Relaxed structures: MnGeO3

One point defect at a time was put into MnGeO3: Ge vacancy; H interstitial. The perfect cell has 40 atoms. Its lattice was held, and the atoms relaxed.

A neutral Ge vacancy in MnGeO3 (R-3), 40-atom cell, spin-polarized, relaxed in PBEsol (VASP):
39
Lattice="0 5.785 4.7718 -5.0099 -2.8925 4.7718 5.0099 -2.8925 4.7718" pbc="T T T"
O -0.832 1.541 3.543
O 1.62 -0.091 3.649
O -0.831 -1.375 3.681
Mn -0.048 2.93 4.51
Mn 2.544 -1.511 4.566
Mn -2.513 -1.434 4.586
Mn 0.017 0.035 4.764
O 0.821 1.481 5.747
O -1.655 0.014 5.78
O 3.25 -2.565 5.899
O -3.763 -1.491 5.947
O 0.588 4.027 5.894
O 0.971 -1.537 5.976
O 3.191 -0.03 6.085
O -1.598 2.847 6.14
O -1.637 -2.79 6.165
Ge -2.41 1.342 6.927
Ge 2.37 1.446 6.898
Ge 0.058 -2.842 6.997
Ge 2.636 -1.427 7.332
Ge -2.599 -1.685 7.42
Ge -0.134 3.125 7.37
O -3.063 -0.02 8.119
O -0.953 1.578 8.145
O 1.538 2.716 8.085
O 1.576 -2.724 8.189
O -0.862 -1.649 8.211
O 1.796 0.105 8.151
O -0.708 -4.297 8.319
O 4.063 1.518 8.304
O -3.333 2.771 8.351
Mn -0.024 0.007 9.138
Mn 0.038 -2.954 10.033
Mn -2.582 1.442 9.975
Mn 2.51 1.513 9.953
O 0.917 -1.262 10.928
O -1.525 -0.158 10.89
O 0.636 1.37 10.917
Ge 0.025 -0.017 12.186

A neutral H interstitial in MnGeO3 (R-3), 40-atom cell, spin-polarized, relaxed in PBEsol (VASP):
41
Lattice="0 5.785 4.7718 -5.0099 -2.8925 4.7718 5.0099 -2.8925 4.7718" pbc="T T T"
Ge -0.079 0.026 2.3
O -0.741 -1.392 3.465
O -0.943 1.286 3.479
O 1.36 0.126 3.612
Mn 2.504 -1.419 4.379
Mn -0.081 2.894 4.369
Mn -2.587 -1.38 4.478
Mn -0.021 0.034 5.25
O -1.345 -2.891 5.747
O 3.333 -2.659 6.102
O -4.136 -1.577 6.089
O 0.952 -1.559 6.14
O -1.859 0.001 6.099
O 3.109 -0.025 6.107
O 0.884 1.704 6.089
O -1.529 2.774 6.092
O 0.576 4.329 6.127
Ge -2.499 1.483 7.037
Ge 2.491 1.482 7.044
Ge 0.05 -2.91 7.087
Ge 2.467 -1.406 7.318
Ge -0.015 2.931 7.302
Ge -2.589 -1.407 7.449
O -0.667 -4.284 8.216
O -0.942 1.59 8.238
O 1.61 2.745 8.242
O 1.533 -2.729 8.272
O -0.845 -1.725 8.298
O -3.182 0.13 8.316
O 1.842 0.102 8.256
O 4.011 1.61 8.256
O -3.374 2.712 8.275
Mn -0.001 -0.028 9.157
H -0.827 2.633 9.698
Mn -0.042 -2.878 10.022
Mn -2.671 1.32 9.996
Mn 2.52 1.47 9.985
O 0.876 -1.254 10.899
O -1.508 -0.136 10.862
O 0.718 1.369 10.918
Ge 0.018 0 12.099
